Relaxed structures: Ba2Pt5Au5

In Ba2Pt5Au5, one Au atom in 10 (6-fold site) was replaced by Cu, Pd or Ag. All runs used one cell of 24 atoms, in which the atoms and the lattice relaxed.

Ba2Pt5Au5 (Pmmm), relaxed in PBEsol:
{"group": "Pmmm", "cell": {"a": 4.449, "b": 5.559, "c": 9.721}, "sites": [["Au", "1f", 0.5, 0.5, 0], ["Au", "2q", 0, 0, 0.3325], ["Au", "2r", 0, 0.5, 0.1746], ["Ba", "1a", 0, 0, 0], ["Ba", "1g", 0, 0.5, 0.5], ["Pt", "1d", 0.5, 0, 0.5], ["Pt", "4v", 0.5, 0.2504, 0.2537]]}

Cu substituting for Au (6-fold site) in Ba2Pt5Au5 (Pmmm), 1 in 10, relaxed in r2SCAN:
{"group": "Fmm2", "cell": {"a": 8.878, "b": 11.223, "c": 19.619}, "sites": [["Au", "4a", 0, 0, 0.1671], ["Au", "4a", 0, 0, 0.3339], ["Au", "4a", 0, 0, 0.6671], ["Au", "8b", 0.25, 0.25, 0.4994], ["Au", "8c", 0, 0.2485, 0.412], ["Au", "8c", 0, 0.2494, 0.0871], ["Ba", "4a", 0, 0, 0.5005], ["Ba", "4a", 0, 0, 0.9983], ["Ba", "8c", 0, 0.2484, 0.7504], ["Cu", "4a", 0, 0, 0.8334], ["Pt", "8d", 0.2437, 0, 0.7518], ["Pt", "16e", 0.243, 0.1231, 0.8721], ["Pt", "16e", 0.25, 0.1251, 0.6274]]}

Cu substituting for Au (6-fold site) in Ba2Pt5Au5 (Pmmm), 1 in 10, relaxed in PBEsol:
{"group": "Fmm2", "cell": {"a": 8.825, "b": 11.099, "c": 19.404}, "sites": [["Au", "4a", 0, 0, 0.1672], ["Au", "4a", 0, 0, 0.3339], ["Au", "4a", 0, 0, 0.667], ["Au", "8b", 0.25, 0.25, 0.4995], ["Au", "8c", 0, 0.2478, 0.4122], ["Au", "8c", 0, 0.2493, 0.087], ["Ba", "4a", 0, 0, 0.5006], ["Ba", "4a", 0, 0, 0.998], ["Ba", "8c", 0, 0.2482, 0.7505], ["Cu", "4a", 0, 0, 0.8333], ["Pt", "8d", 0.2441, 0, 0.7516], ["Pt", "16e", 0.2432, 0.1234, 0.8722], ["Pt", "16e", 0.2499, 0.1252, 0.6274]]}

Pd substituting for Au (6-fold site) in Ba2Pt5Au5 (Pmmm), 1 in 10, relaxed in r2SCAN:
{"group": "Fmm2", "cell": {"a": 8.936, "b": 11.199, "c": 19.634}, "sites": [["Au", "4a", 0, 0, 0.1672], ["Au", "4a", 0, 0, 0.3335], ["Au", "4a", 0, 0, 0.6668], ["Au", "8b", 0.25, 0.25, 0.4998], ["Au", "8c", 0, 0.2492, 0.0876], ["Au", "8c", 0, 0.2493, 0.9117], ["Ba", "4a", 0, 0, 0.5], ["Ba", "4a", 0, 0, 0.9983], ["Ba", "8c", 0, 0.2476, 0.7506], ["Pd", "4a", 0, 0, 0.8339], ["Pt", "8d", 0.2477, 0, 0.7505], ["Pt", "16e", 0.2486, 0.1244, 0.8728], ["Pt", "16e", 0.2498, 0.1251, 0.6271]]}

Pd substituting for Au (6-fold site) in Ba2Pt5Au5 (Pmmm), 1 in 10, relaxed in PBEsol:
{"group": "Fmm2", "cell": {"a": 8.875, "b": 11.084, "c": 19.417}, "sites": [["Au", "4a", 0, 0, 0.1673], ["Au", "4a", 0, 0, 0.3337], ["Au", "4a", 0, 0, 0.6669], ["Au", "8b", 0.25, 0.25, 0.4998], ["Au", "8c", 0, 0.2492, 0.0874], ["Au", "8c", 0, 0.2499, 0.9119], ["Ba", "4a", 0, 0, 0.5001], ["Ba", "4a", 0, 0, 0.9982], ["Ba", "8c", 0, 0.2478, 0.7506], ["Pd", "4a", 0, 0, 0.8335], ["Pt", "8d", 0.2478, 0, 0.7505], ["Pt", "16e", 0.2483, 0.1245, 0.8729], ["Pt", "16e", 0.2498, 0.1252, 0.6271]]}

Ag substituting for Au (6-fold site) in Ba2Pt5Au5 (Pmmm), 1 in 10, relaxed in r2SCAN:
{"group": "Fmm2", "cell": {"a": 8.973, "b": 11.23, "c": 19.628}, "sites": [["Ag", "4a", 0, 0, 0.8336], ["Au", "4a", 0, 0, 0.165], ["Au", "4a", 0, 0, 0.3339], ["Au", "4a", 0, 0, 0.6679], ["Au", "8b", 0.25, 0.25, 0.4998], ["Au", "8c", 0, 0.2451, 0.9124], ["Au", "8c", 0, 0.2497, 0.5873], ["Ba", "4a", 0, 0, 0.0006], ["Ba", "4a", 0, 0, 0.4998], ["Ba", "8c", 0, 0.2492, 0.2498], ["Pt", "8d", 0.2487, 0, 0.2503], ["Pt", "16e", 0.248, 0.1251, 0.3728], ["Pt", "16e", 0.2496, 0.1252, 0.6271]]}

Ag substituting for Au (6-fold site) in Ba2Pt5Au5 (Pmmm), 1 in 10, relaxed in PBEsol:
{"group": "Fmm2", "cell": {"a": 8.914, "b": 11.106, "c": 19.414}, "sites": [["Ag", "4a", 0, 0, 0.8336], ["Au", "4a", 0, 0, 0.1651], ["Au", "4a", 0, 0, 0.3339], ["Au", "4a", 0, 0, 0.6677], ["Au", "8b", 0.25, 0.25, 0.4998], ["Au", "8c", 0, 0.2458, 0.9126], ["Au", "8c", 0, 0.2499, 0.5871], ["Ba", "4a", 0, 0, 0.0004], ["Ba", "4a", 0, 0, 0.4999], ["Ba", "8c", 0, 0.2494, 0.2499], ["Pt", "8d", 0.2487, 0, 0.2503], ["Pt", "16e", 0.2483, 0.1252, 0.3729], ["Pt", "16e", 0.2495, 0.1253, 0.6271]]}
